Relaxed structures: Ta3CN2

Films of Ta3CN2 with (010) faces were cut to different thicknesses. Each has the bulk's composition, and bare surfaces. Indices refer to the conventional cell of the ordered crystal (Amm2). On the hexagonal axes of the simpler crystal in which C and N aren't told apart, (010) is of the type {10-10}. The in-plane lattice was held at the bulk's, and all atoms relaxed.

Ta3CN2 (Amm2), relaxed in PBEsol (Quantum ESPRESSO):
{"group": "Amm2", "cell": {"a": 2.908, "b": 9.14, "c": 5.164}, "sites": [["C", "2a", 0, 0, 0.6067], ["N", "4d", 0, 0.1962, 0.1933], ["Ta", "2a", 0, 0, 0.008], ["Ta", "4e", 0.5, 0.1658, 0.4993]]}

The (010) surface of Ta3CN2 (Amm2), 4.6 Å film, relaxed in PBEsol (Quantum ESPRESSO):
6
Lattice="2.908 0 0 0 5.1638 0 0 0 16.5945" pbc="T T F"
N 0 1.505 6.557
Ta 1.454 0.16 6.925
Ta 0 2.461 8.297
C 0 4.536 8.297
Ta 1.454 0.16 9.67
N 0 1.505 10.037

The (010) surface of Ta3CN2 (Amm2), 9.2 Å film, relaxed in PBEsol (Quantum ESPRESSO):
12
Lattice="2.908 0 0 0 5.1638 0 0 0 21.1718" pbc="T T F"
N 0 1.531 6.503
Ta 1.454 0.267 6.926
Ta 0 2.494 8.312
C 0 4.574 8.27
Ta 1.454 5.102 9.826
N 0 1.522 10.097
N 0 4.104 11.075
Ta 1.454 2.52 11.346
C 0 1.993 12.902
Ta 0 5.076 12.86
Ta 1.454 2.849 14.246
N 0 4.113 14.668

The (010) surface of Ta3CN2 (Amm2), 13.7 Å film, relaxed in PBEsol (Quantum ESPRESSO):
18
Lattice="2.908 0 0 0 5.1638 0 0 0 25.7491" pbc="T T F"
N 0 1.542 6.5
Ta 1.454 0.289 6.937
Ta 0 2.509 8.314
C 0 4.595 8.278
Ta 1.454 5.123 9.832
N 0 1.553 10.095
N 0 4.121 11.078
Ta 1.454 2.548 11.363
C 0 1.989 12.875
Ta 0 5.086 12.875
Ta 1.454 2.548 14.386
N 0 4.121 14.671
N 0 1.553 15.654
Ta 1.454 5.123 15.917
Ta 0 2.509 17.436
C 0 4.595 17.471
Ta 1.454 0.289 18.812
N 0 1.542 19.249

The (010) surface of Ta3CN2 (Amm2), 18.3 Å film, relaxed in PBEsol (Quantum ESPRESSO):
24
Lattice="2.908 0 0 0 5.1638 0 0 0 30.3264" pbc="T T F"
N 0 1.549 6.502
Ta 1.454 0.297 6.938
Ta 0 2.516 8.318
C 0 4.601 8.281
Ta 1.454 5.131 9.835
N 0 1.561 10.099
N 0 4.127 11.081
Ta 1.454 2.557 11.368
C 0 2.003 12.882
Ta 0 5.099 12.875
Ta 1.454 2.56 14.397
N 0 4.144 14.667
N 0 1.562 15.659
Ta 1.454 5.142 15.93
C 0 4.585 17.445
Ta 0 2.517 17.451
Ta 1.454 5.139 18.959
N 0 1.546 19.246
N 0 4.143 20.227
Ta 1.454 2.55 20.491
C 0 2.019 22.045
Ta 0 5.098 22.009
Ta 1.454 2.879 23.388
N 0 4.131 23.825
